Relaxed structures: ThO2

A uniaxial stress strained ThO2 along [111]. Positive strain is tensile. The atoms and the rest of the lattice relaxed, so that the only stress is the imposed one.

ThO2 (Fm-3m), relaxed in MS0 (VASP):
{"group": "Fm-3m", "cell": {"a": 5.58}, "sites": [["O", "8c", 0.25, 0.25, 0.25], ["Th", "4a", 0, 0, 0]]}

ThO2 (Fm-3m), -0.75% uniaxial strain along [111], relaxed in r2SCAN (VASP):
{"group": "R-3m", "cell": {"a": 3.972, "c": 9.631}, "sites": [["O", "6c", 0, 0, 0.2503], ["Th", "3a", 0, 0, 0]]}

ThO2 (Fm-3m), -0.75% uniaxial strain along [111], relaxed in PBEsol (VASP):
{"group": "R-3m", "cell": {"a": 3.942, "c": 9.56}, "sites": [["O", "6c", 0, 0, 0.2504], ["Th", "3a", 0, 0, 0]]}

ThO2 (Fm-3m), -0.75% uniaxial strain along [111], relaxed in MS0 (VASP):
{"group": "R-3m", "cell": {"a": 3.956, "c": 9.593}, "sites": [["O", "6c", 0, 0, 0.2503], ["Th", "3a", 0, 0, 0]]}

ThO2 (Fm-3m), -1.5% uniaxial strain along [111], relaxed in r2SCAN (VASP):
{"group": "R-3m", "cell": {"a": 3.982, "c": 9.558}, "sites": [["O", "6c", 0, 0, 0.2507], ["Th", "3a", 0, 0, 0]]}

ThO2 (Fm-3m), -1.5% uniaxial strain along [111], relaxed in PBEsol (VASP):
{"group": "R-3m", "cell": {"a": 3.953, "c": 9.488}, "sites": [["O", "6c", 0, 0, 0.2508], ["Th", "3a", 0, 0, 0]]}

ThO2 (Fm-3m), -1.5% uniaxial strain along [111], relaxed in MS0 (VASP):
{"group": "R-3m", "cell": {"a": 3.966, "c": 9.52}, "sites": [["O", "6c", 0, 0, 0.2507], ["Th", "3a", 0, 0, 0]]}

ThO2 (Fm-3m), -2.25% uniaxial strain along [111], relaxed in r2SCAN (VASP):
{"group": "R-3m", "cell": {"a": 3.992, "c": 9.485}, "sites": [["O", "6c", 0, 0, 0.2511], ["Th", "3a", 0, 0, 0]]}

ThO2 (Fm-3m), -2.25% uniaxial strain along [111], relaxed in PBEsol (VASP):
{"group": "R-3m", "cell": {"a": 3.963, "c": 9.416}, "sites": [["O", "6c", 0, 0, 0.2513], ["Th", "3a", 0, 0, 0]]}

ThO2 (Fm-3m), -2.25% uniaxial strain along [111], relaxed in MS0 (VASP):
{"group": "R-3m", "cell": {"a": 3.977, "c": 9.448}, "sites": [["O", "6c", 0, 0, 0.2511], ["Th", "3a", 0, 0, 0]]}

ThO2 (Fm-3m), -2.25% uniaxial strain along [111], other dimensions held, relaxed in r2SCAN (VASP):
{"group": "R-3m", "cell": {"a": 3.962, "c": 9.485}, "sites": [["O", "6c", 0, 0, 0.2509], ["Th", "3a", 0, 0, 0]]}

ThO2 (Fm-3m), -2.25% uniaxial strain along [111], other dimensions held, relaxed in PBEsol (VASP):
{"group": "R-3m", "cell": {"a": 3.933, "c": 9.416}, "sites": [["O", "6c", 0, 0, 0.2511], ["Th", "3a", 0, 0, 0]]}

ThO2 (Fm-3m), -2.25% uniaxial strain along [111], other dimensions held, relaxed in MS0 (VASP):
{"group": "R-3m", "cell": {"a": 3.946, "c": 9.448}, "sites": [["O", "6c", 0, 0, 0.2509], ["Th", "3a", 0, 0, 0]]}
